Relaxed structures: MnSeF

In MnSeF, a fraction x of the Mn atoms was replaced by Fe. Every composition used one cell of 12 atoms with 4 of these sites, and the atoms and the lattice relaxed.

MnSeF (P3m1), spin-polarized, relaxed in rev-vdW-DF2 (VASP):
{"group": "P3m1", "cell": {"a": 3.358, "c": 5.376}, "sites": [["F", "1c", "2/3", "1/3", 0.1728], ["Mn", "1b", "1/3", "2/3", 0.9919], ["Se", "1a", 0, 0, 0.7011]]}

FeSeF (P3m1), spin-polarized, relaxed in rev-vdW-DF2 (VASP):
{"group": "P3m1", "cell": {"a": 3.164, "c": 5.501}, "sites": [["F", "1c", "2/3", "1/3", 0.8178], ["Fe", "1b", "1/3", "2/3", 0.0144], ["Se", "1a", 0, 0, 0.302]]}
